Relaxed structures: HfZrAs2Br2

In a sheet of HfZrAs2Br2, every As atom was replaced by P or Bi. Each began in the structure of HfZrAs2Br2, and the atoms and the in-plane lattice relaxed within its symmetry.

A sheet of HfZrAs2Br2, relaxed in PBE (GPAW):
6
Lattice="6.6055 0 0 0 3.5865 0 0 0 16.5099" pbc="T T F"
Br 2.141 0 6.476
As 5.405 1.793 6.669
Hf 0 0 8.255
Zr 3.303 1.793 8.255
As 1.201 1.793 9.841
Br 4.464 0 10.034

A sheet of HfZrP2Br2, relaxed in PBE (GPAW):
6
Lattice="6.5139 0 0 0 3.575 0 0 0 16.5027" pbc="T T F"
Br 2.129 0 6.446
P 5.333 1.788 6.813
Hf 0 0 8.251
Zr 3.257 1.788 8.251
P 1.181 1.788 9.69
Br 4.385 0 10.057

A sheet of HfZrBi2Br2, relaxed in PBE (GPAW):
6
Lattice="6.9567 0 0 0 3.3899 0 0 0 16.7601" pbc="T T F"
Bi 5.612 1.695 6.236
Br 2.159 0 6.658
Hf 0 0 8.38
Zr 3.478 1.695 8.38
Br 4.797 0 10.102
Bi 1.345 1.695 10.525

A sheet of HfZrP2Br2, held on the lattice of HfZrAs2Br2, relaxed in PBE (GPAW):
6
Lattice="6.6056 0 0 0 3.5864 0 0 0 16.5099" pbc="T T F"
Br 2.157 0 6.458
P 5.402 1.793 6.837
Hf 0 0 8.255
Zr 3.303 1.793 8.255
P 1.204 1.793 9.673
Br 4.448 0 10.051
